Ge4SSeTe2 (P1)

Ge4SSeTe2 was modelled from Ge4SSeTe2 (Pm; itself made from GeSe by substitution) by rearranging the Se and Te atoms into a pattern of space group P1.

Quantum ESPRESSO relaxed the cell in rev-vdW-DF2, with GBRV 1.5 ultrasoft PBE pseudopotentials, cutoffs of 40 Ry for the orbitals and 320 Ry for the density, and Gaussian smearing of 0.02 eV. That geometry also served for the hybrid r2SCANh (VASP) and r2SCAN (GPAW).

Computing times, on virtual CPUs of a shared server
Method | k-points | One run
rev-vdW-DF2 (Quantum ESPRESSO) | 4×4×2 | 4 min on 8 CPUs
r2SCAN (GPAW) | 4×4×2 | not given
r2SCANh (VASP) | 3×3×1 | not given
One run is the wall time to compute the 16-atom cell from scratch, at fixed geometry with those k-points, plus any analysis of its bands, orbitals and charges, which differs between methods.

Spin-orbit coupling is left out of the properties listed below, though the crystal holds Te. The formation energy's elemental references include the S8 molecule. In rev-vdW-DF2 another ordering, of space group Pm, lies 2 meV/atom lower.

The crystal is triclinic (P1). Its primitive cell in extended XYZ format, in Å:
16
Lattice="-4.4958 -4.0073 -0.0367 4.4936 -4.0041 0.0186 -4.4423 0.0238 11.1775" pbc="T T T"
S -4.393 -3.983 7.248
S 0.083 -4.003 7.258
Ge 0.524 -6.076 1.325
Ge 0.521 -1.881 1.314
Ge -0.333 -3.899 9.629
Ge -4.822 -4.103 9.619
Ge -1.909 -4.008 4.166
Ge 2.625 -3.99 4.4
Ge -2.837 -1.984 6.999
Ge -2.876 -6.002 6.893
Te 0.004 -2.013 4.064
Te 0.026 -5.983 4.081
Te -2.184 -6.008 9.599
Te 2.337 -3.977 1.658
Se -2.112 -1.99 9.516
Se -2.231 -3.994 1.616

Band gap (eV): rev-vdW-DF2 gives 0.59, r2SCANh gives 1.10, r2SCAN gives 0.72
Formation energy (eV/atom): rev-vdW-DF2 gives −0.172
Volume per atom (Å³): rev-vdW-DF2 gives 25.22
Harmonic-mean electron mass (m_e): rev-vdW-DF2 gives 0.233

In rev-vdW-DF2 the gap is indirect; the conduction edge is mainly Ge p. LDA in the program GPAW disagrees on the volume per atom, giving 22.82 Å³.